Relaxed structures: K2AcLaS4

In K2AcLaS4, one La atom in 4 was replaced by Zr or Ba. All runs used one cell of 32 atoms, in which the atoms and the lattice relaxed.

K2AcLaS4 (P2/m), relaxed in r2SCAN+rVV10:
{"group": "P2/m", "cell": {"a": 7.522, "b": 4.341, "c": 7.69, "beta": 109.01}, "sites": [["Ac", "1g", 0.5, 0, 0.5], ["K", "1a", 0, 0, 0], ["K", "1e", 0.5, 0.5, 0], ["La", "1f", 0, 0.5, 0.5], ["S", "2m", 0.2314, 0, 0.7133], ["S", "2n", 0.2542, 0.5, 0.283]]}

K2AcLaS4 (P2/m), relaxed in HSE06:
{"group": "P2/m", "cell": {"a": 7.539, "b": 4.351, "c": 7.784, "beta": 108.82}, "sites": [["Ac", "1g", 0.5, 0, 0.5], ["K", "1a", 0, 0, 0], ["K", "1e", 0.5, 0.5, 0], ["La", "1f", 0, 0.5, 0.5], ["S", "2m", 0.2302, 0, 0.7094], ["S", "2n", 0.2557, 0.5, 0.2872]]}

Zr substituting for La in K2AcLaS4 (P2/m), 1 in 4, spin-polarized, relaxed in r2SCAN:
{"group": "C2/m", "cell": {"a": 14.923, "b": 17.197, "c": 8.879, "beta": 124.13}, "sites": [["Ac", "8j", 0.2471, 0.3761, 0.5009], ["K", "2a", 0, 0, 0], ["K", "2b", 0, 0.5, 0], ["K", "4g", 0, 0.2534, 0], ["K", "8j", 0.2487, 0.3766, 0.9982], ["La", "2c", 0, 0, 0.5], ["La", "4h", 0, 0.2527, 0.5], ["S", "4i", 0.2186, 0.5, 0.7048], ["S", "4i", 0.2356, 0, 0.7165], ["S", "8j", 0.0068, 0.3846, 0.2984], ["S", "8j", 0.0103, 0.126, 0.2865], ["S", "8j", 0.2369, 0.2488, 0.7184], ["Zr", "2d", 0, 0.5, 0.5]]}

Zr substituting for La in K2AcLaS4 (P2/m), 1 in 4, spin-polarized, relaxed in PBEsol:
{"group": "C2/m", "cell": {"a": 14.704, "b": 16.943, "c": 8.773, "beta": 124.01}, "sites": [["Ac", "8j", 0.247, 0.3762, 0.5008], ["K", "2a", 0, 0, 0], ["K", "2b", 0, 0.5, 0], ["K", "4g", 0, 0.2533, 0], ["K", "8j", 0.2499, 0.3759, 0.9996], ["La", "2c", 0, 0, 0.5], ["La", "4h", 0, 0.2522, 0.5], ["S", "4i", 0.2167, 0.5, 0.7062], ["S", "4i", 0.2361, 0, 0.7174], ["S", "8j", 0.005, 0.3865, 0.2981], ["S", "8j", 0.0103, 0.1264, 0.2866], ["S", "8j", 0.2369, 0.2488, 0.7187], ["Zr", "2d", 0, 0.5, 0.5]]}

Zr substituting for La in K2AcLaS4 (P2/m), 1 in 4, spin-polarized, relaxed in r2SCAN+rVV10:
{"group": "C2/m", "cell": {"a": 14.853, "b": 17.11, "c": 8.811, "beta": 124.24}, "sites": [["Ac", "8j", 0.2473, 0.3761, 0.501], ["K", "2a", 0, 0, 0], ["K", "2b", 0, 0.5, 0], ["K", "4g", 0, 0.2542, 0], ["K", "8j", 0.249, 0.3765, 0.9984], ["La", "2c", 0, 0, 0.5], ["La", "4h", 0, 0.2527, 0.5], ["S", "4i", 0.2192, 0.5, 0.7068], ["S", "4i", 0.2363, 0, 0.7185], ["S", "8j", 0.0061, 0.3847, 0.2963], ["S", "8j", 0.0095, 0.1261, 0.2843], ["S", "8j", 0.2376, 0.2487, 0.7207], ["Zr", "2d", 0, 0.5, 0.5]]}

Zr substituting for La in K2AcLaS4 (P2/m), 1 in 4, spin-polarized, relaxed in HSE06:
{"group": "C2/m", "cell": {"a": 14.902, "b": 17.172, "c": 8.893, "beta": 124.0}, "sites": [["Ac", "8j", 0.247, 0.3761, 0.5006], ["K", "2a", 0, 0, 0], ["K", "2b", 0, 0.5, 0], ["K", "4g", 0, 0.2526, 0], ["K", "8j", 0.2483, 0.3767, 0.9978], ["La", "2c", 0, 0, 0.5], ["La", "4h", 0, 0.2528, 0.5], ["S", "4i", 0.2185, 0.5, 0.703], ["S", "4i", 0.2349, 0, 0.7141], ["S", "8j", 0.0077, 0.3839, 0.2998], ["S", "8j", 0.0109, 0.1259, 0.2885], ["S", "8j", 0.2362, 0.2489, 0.7162], ["Zr", "2d", 0, 0.5, 0.5]]}

Ba substituting for La in K2AcLaS4 (P2/m), 1 in 4, spin-polarized, relaxed in r2SCAN:
{"group": "C2/m", "cell": {"a": 15.223, "b": 17.6, "c": 8.919, "beta": 124.6}, "sites": [["Ac", "8j", 0.2493, 0.1255, 0.5014], ["Ba", "2d", 0, 0.5, 0.5], ["K", "2a", 0, 0, 0], ["K", "2b", 0, 0.5, 0], ["K", "4g", 0, 0.2448, 0], ["K", "8j", 0.2495, 0.3748, 0.999], ["La", "2c", 0, 0, 0.5], ["La", "4h", 0, 0.2488, 0.5], ["S", "4i", 0.235, 0, 0.7158], ["S", "4i", 0.2485, 0.5, 0.7217], ["S", "8j", 0.0094, 0.124, 0.2908], ["S", "8j", 0.0123, 0.3662, 0.2805], ["S", "8j", 0.2338, 0.2509, 0.7139]]}

Ba substituting for La in K2AcLaS4 (P2/m), 1 in 4, spin-polarized, relaxed in PBEsol:
{"group": "C2/m", "cell": {"a": 15.044, "b": 17.393, "c": 8.818, "beta": 124.58}, "sites": [["Ac", "8j", 0.2497, 0.1254, 0.5018], ["Ba", "2d", 0, 0.5, 0.5], ["K", "2a", 0, 0, 0], ["K", "2b", 0, 0.5, 0], ["K", "4g", 0, 0.2451, 0], ["K", "8j", 0.2495, 0.3747, 0.999], ["La", "2c", 0, 0, 0.5], ["La", "4h", 0, 0.2492, 0.5], ["S", "4i", 0.2345, 0, 0.7152], ["S", "4i", 0.2485, 0.5, 0.7213], ["S", "8j", 0.0098, 0.124, 0.2921], ["S", "8j", 0.0125, 0.3661, 0.2812], ["S", "8j", 0.2335, 0.2509, 0.7132]]}

Ba substituting for La in K2AcLaS4 (P2/m), 1 in 4, spin-polarized, relaxed in r2SCAN+rVV10:
{"group": "C2/m", "cell": {"a": 15.15, "b": 17.52, "c": 8.848, "beta": 124.74}, "sites": [["Ac", "8j", 0.2495, 0.1254, 0.5017], ["Ba", "2d", 0, 0.5, 0.5], ["K", "2a", 0, 0, 0], ["K", "2b", 0, 0.5, 0], ["K", "4g", 0, 0.2445, 0], ["K", "8j", 0.2494, 0.3748, 0.9988], ["La", "2c", 0, 0, 0.5], ["La", "4h", 0, 0.2488, 0.5], ["S", "4i", 0.2357, 0, 0.7181], ["S", "4i", 0.2489, 0.5, 0.7237], ["S", "8j", 0.0088, 0.1239, 0.2886], ["S", "8j", 0.0113, 0.3663, 0.2782], ["S", "8j", 0.2346, 0.2509, 0.7161]]}

Ba substituting for La in K2AcLaS4 (P2/m), 1 in 4, spin-polarized, relaxed in HSE06:
{"group": "C2/m", "cell": {"a": 15.191, "b": 17.589, "c": 8.924, "beta": 124.37}, "sites": [["Ac", "8j", 0.2473, 0.125, 0.4972], ["Ba", "2d", 0, 0.5, 0.5], ["K", "2a", 0, 0, 0], ["K", "2b", 0, 0.5, 0], ["K", "4g", 0, 0.2446, 0], ["K", "8j", 0.2499, 0.1252, 0.0001], ["La", "2c", 0, 0, 0.5], ["La", "4h", 0, 0.2471, 0.5], ["S", "4i", 0.2343, 0, 0.7121], ["S", "4i", 0.2471, 0.5, 0.7201], ["S", "8j", 0.0095, 0.124, 0.2912], ["S", "8j", 0.0133, 0.3665, 0.2851], ["S", "8j", 0.2331, 0.2499, 0.7115]]}
